Relaxed structures: CdSbP

In CdSbP, every Sb atom was replaced by As or Bi. Each began in the structure of CdSbP, and the atoms and the lattice relaxed within its symmetry.

CdSbP (C2), relaxed in PBEsol (GPAW):
{"group": "C2", "cell": {"a": 4.705, "b": 11.385, "c": 6.159, "beta": 111.57}, "sites": [["Cd", "2a", 0, 0.9999, 0], ["Cd", "2b", 0, 0.3069, 0.5], ["P", "4c", 0.1948, 0.3586, 0.1697], ["Sb", "4c", 0.0244, 0.6638, 0.7784]]}

CdSbP (C2), relaxed in LDA (VASP):
{"group": "C2", "cell": {"a": 4.676, "b": 11.304, "c": 6.123, "beta": 111.81}, "sites": [["Cd", "2a", 0, 0.0001, 0], ["Cd", "2b", 0, 0.3077, 0.5], ["P", "4c", 0.1955, 0.3591, 0.1704], ["Sb", "4c", 0.0221, 0.6628, 0.7763]]}

CdSbP (C2), relaxed in BEEF-vdW (VASP):
{"group": "C2", "cell": {"a": 4.875, "b": 11.755, "c": 6.346, "beta": 111.34}, "sites": [["Cd", "2a", 0, 0.0001, 0], ["Cd", "2b", 0, 0.3029, 0.5], ["P", "4c", 0.1887, 0.3572, 0.1638], ["Sb", "4c", 0.0319, 0.6671, 0.7842]]}

CdSbP (C2), relaxed in r2SCANh (VASP):
{"group": "C2", "cell": {"a": 4.766, "b": 11.571, "c": 6.239, "beta": 111.36}, "sites": [["Cd", "2a", 0, 0.0002, 0], ["Cd", "2b", 0, 0.3003, 0.5], ["P", "4c", 0.1899, 0.3581, 0.166], ["Sb", "4c", 0.0322, 0.6674, 0.785]]}

CdAsP (C2), relaxed in PBEsol (GPAW):
{"group": "C2", "cell": {"a": 4.543, "b": 11.025, "c": 5.929, "beta": 111.81}, "sites": [["As", "4c", 0.0315, 0.6713, 0.8031], ["Cd", "2a", 0, 0.0108, 0], ["Cd", "2b", 0, 0.286, 0.5], ["P", "4c", 0.2058, 0.356, 0.1733]]}

CdAsP (C2), relaxed in BEEF-vdW (VASP):
{"group": "C2", "cell": {"a": 4.688, "b": 11.35, "c": 6.098, "beta": 111.67}, "sites": [["As", "4c", 0.0355, 0.6739, 0.8077], ["Cd", "2a", 0, 0.0108, 0], ["Cd", "2b", 0, 0.2857, 0.5], ["P", "4c", 0.2012, 0.3536, 0.1676]]}

CdAsP (C2), relaxed in r2SCANh (VASP):
{"group": "C2", "cell": {"a": 4.582, "b": 11.152, "c": 5.997, "beta": 111.76}, "sites": [["As", "4c", 0.0355, 0.6742, 0.8088], ["Cd", "2a", 0, 0.0112, 0], ["Cd", "2b", 0, 0.2829, 0.5], ["P", "4c", 0.2029, 0.3545, 0.1697]]}

CdAsP (C2), relaxed in LDA (SIESTA):
{"group": "C2", "cell": {"a": 4.523, "b": 10.922, "c": 5.884, "beta": 112.12}, "sites": [["As", "4c", 0.0276, 0.6692, 0.7992], ["Cd", "2a", 0, 0.0103, 0], ["Cd", "2b", 0, 0.2902, 0.5], ["P", "4c", 0.2078, 0.3563, 0.1747]]}

CdBiP (C2), relaxed in PBEsol (GPAW):
{"group": "C2", "cell": {"a": 4.745, "b": 11.559, "c": 6.281, "beta": 111.27}, "sites": [["Bi", "4c", 0.0135, 0.6585, 0.7656], ["Cd", "2a", 0, 0.9949, 0], ["Cd", "2b", 0, 0.3236, 0.5], ["P", "4c", 0.1913, 0.358, 0.1666]]}

CdBiP (C2), relaxed in LDA (VASP):
{"group": "C2", "cell": {"a": 4.71, "b": 11.47, "c": 6.238, "beta": 111.68}, "sites": [["Bi", "4c", 0.0076, 0.6569, 0.7626], ["Cd", "2a", 0, 0.9953, 0], ["Cd", "2b", 0, 0.326, 0.5], ["P", "4c", 0.1931, 0.3582, 0.1676]]}

CdBiP (C2), relaxed in BEEF-vdW (VASP):
{"group": "C2", "cell": {"a": 4.953, "b": 11.951, "c": 6.462, "beta": 110.7}, "sites": [["Bi", "4c", 0.0271, 0.6624, 0.7716], ["Cd", "2a", 0, 0.9947, 0], ["Cd", "2b", 0, 0.3171, 0.5], ["P", "4c", 0.1832, 0.3574, 0.16]]}

CdAsP (C2), held on the lattice of CdSbP, relaxed in r2SCAN (VASP):
{"group": "C2", "cell": {"a": 4.773, "b": 11.596, "c": 6.269, "beta": 111.47}, "sites": [["As", "4c", 0.042, 0.6785, 0.8173], ["Cd", "2a", 0, 0.0108, 0], ["Cd", "2b", 0, 0.2789, 0.5], ["P", "4c", 0.197, 0.3524, 0.1632]]}

CdAsP (C2), held on the lattice of CdSbP, relaxed in PBEsol (GPAW):
{"group": "C2", "cell": {"a": 4.7, "b": 11.392, "c": 6.178, "beta": 111.62}, "sites": [["As", "4c", 0.0389, 0.6761, 0.8127], ["Cd", "2a", 0, 0.0102, 0], ["Cd", "2b", 0, 0.2801, 0.5], ["P", "4c", 0.1996, 0.3545, 0.1675]]}

CdAsP (C2), held on the lattice of CdSbP, relaxed in BEEF-vdW (VASP):
{"group": "C2", "cell": {"a": 4.873, "b": 11.758, "c": 6.362, "beta": 111.39}, "sites": [["As", "4c", 0.0432, 0.6787, 0.8174], ["Cd", "2a", 0, 0.0106, 0], ["Cd", "2b", 0, 0.2801, 0.5], ["P", "4c", 0.1948, 0.3517, 0.161]]}

CdAsP (C2), held on the lattice of CdSbP, relaxed in LDA (SIESTA):
{"group": "C2", "cell": {"a": 4.671, "b": 11.299, "c": 6.141, "beta": 112.04}, "sites": [["As", "4c", 0.0363, 0.6746, 0.8095], ["Cd", "2a", 0, 0.0094, 0], ["Cd", "2b", 0, 0.2818, 0.5], ["P", "4c", 0.2013, 0.3556, 0.1698]]}
